Relaxed structures: Mo2SSe3

In Mo2SSe3, one Mo atom in 12 (site 1 of 3) was replaced by Sb or Bi. All runs used one cell of 36 atoms, in which the atoms and the lattice relaxed.

Mo2SSe3 (P-6m2), relaxed in PBE+D3(BJ) (GPAW):
{"group": "P-6m2", "cell": {"a": 3.243, "c": 25.117}, "sites": [["Mo", "1a", 0, 0, 0], ["Mo", "1b", 0, 0, 0.5], ["Mo", "2i", "2/3", "1/3", 0.2549], ["S", "2g", 0, 0, 0.3155], ["Se", "2g", 0, 0, 0.1873], ["Se", "2i", "2/3", "1/3", 0.0671], ["Se", "2i", "2/3", "1/3", 0.4329]]}

Sb substituting for Mo (site 1 of 3) in Mo2SSe3 (P-6m2), 1 in 12, relaxed in PBE+D3(BJ) (GPAW):
{"group": "P31m", "cell": {"a": 5.701, "c": 24.95}, "sites": [["Mo", "1a", 0, 0, 0.7445], ["Mo", "2b", "1/3", "2/3", 0.2553], ["Mo", "2b", "1/3", "2/3", 0.7445], ["Mo", "3c", 0, 0.6668, 0.5001], ["Mo", "3c", 0, 0.6669, 0.9996], ["S", "3c", 0, 0.6337, 0.3184], ["S", "3c", 0, 0.6667, 0.6842], ["Sb", "1a", 0, 0, 0.2581], ["Se", "1a", 0, 0, 0.0667], ["Se", "1a", 0, 0, 0.433], ["Se", "1a", 0, 0, 0.567], ["Se", "1a", 0, 0, 0.9327], ["Se", "2b", "1/3", "2/3", 0.0664], ["Se", "2b", "1/3", "2/3", 0.4334], ["Se", "2b", "1/3", "2/3", 0.5669], ["Se", "2b", "1/3", "2/3", 0.9327], ["Se", "3c", 0, 0.6389, 0.1856], ["Se", "3c", 0, 0.6667, 0.8119]]}

Bi substituting for Mo (site 1 of 3) in Mo2SSe3 (P-6m2), 1 in 12, spin-polarized, relaxed in PBE+D3(BJ) (GPAW):
{"group": "P31m", "cell": {"a": 5.732, "c": 24.926}, "sites": [["Bi", "1a", 0, 0, 0.259], ["Mo", "1a", 0, 0, 0.7443], ["Mo", "2b", "1/3", "2/3", 0.2555], ["Mo", "2b", "1/3", "2/3", 0.7443], ["Mo", "3c", 0, 0.6671, 0.9989], ["Mo", "3c", 0, 0.6671, 0.5007], ["S", "3c", 0, 0.6109, 0.3198], ["S", "3c", 0, 0.6667, 0.6842], ["Se", "1a", 0, 0, 0.0662], ["Se", "1a", 0, 0, 0.4334], ["Se", "1a", 0, 0, 0.5673], ["Se", "1a", 0, 0, 0.9323], ["Se", "2b", "1/3", "2/3", 0.0655], ["Se", "2b", "1/3", "2/3", 0.4343], ["Se", "2b", "1/3", "2/3", 0.5672], ["Se", "2b", "1/3", "2/3", 0.9323], ["Se", "3c", 0, 0.6256, 0.1846], ["Se", "3c", 0, 0.6667, 0.8116]]}
